CoPtNiAl3 (Amm2)

The starting structure is that of NiAl (Pm-3m), with 1/3 of the Ni replaced by Pt and 1/3 of the Ni replaced by Co in one ordered arrangement.

Structure relaxed by PBEsol in the program VASP. Relaxed separately: the machine-learned potential SevenNet-l3i5.

Computing times, on virtual CPUs of a shared Intel Xeon server
Method | k-points | One run
PBEsol (VASP) | 13×10×10 | 2.7 min on 6 CPUs
SevenNet-l3i5 | n/a | under 1 s on 1 CPU
One run is the wall time to compute the 6-atom cell from scratch, at fixed geometry with those k-points, plus any analysis of its bands, orbitals and charges, which differs between methods.

The density of states is a broadened average over interpolated bands, and can be 20% or more from the value at the Fermi level itself. Bulk CoPtNiAl3 was computed with parallel spins. At its relaxed geometry under PBEsol, the lower of two antiparallel starts ends within 15 meV per magnetic atom, so the true order is left open.

Formation energy (eV/atom): PBEsol gives −0.728, SevenNet-l3i5 gives −0.741
Spin moment per atom (μB): PBEsol gives 0.11
Volume per atom (Å³): PBEsol gives 12.54, SevenNet-l3i5 gives 12.90
Density of states at E_F (states/eV per atom): PBEsol gives 0.54

It has no band gap in PBEsol, and the states at the Fermi level are mainly Co d and Ni d. The force field EAM has no result, as it relaxes the parent to another structure.

At 0 K, SevenNet-l3i5 finds almost no stiffness against one strain.

The crystal is orthorhombic, Amm2 (No. 38), with a = 2.997 Å, b = 4.101 Å, c = 12.242 Å. Its sites are Al 2b (1/2, 0, 0.4978), 2b (1/2, 0, 0.8256), 2b (1/2, 0, 0.1761); Co 2a (0, 0, 0.3354); Ni 2a (0, 0, 0.6639); Pt 2a (0, 0, 0.0012).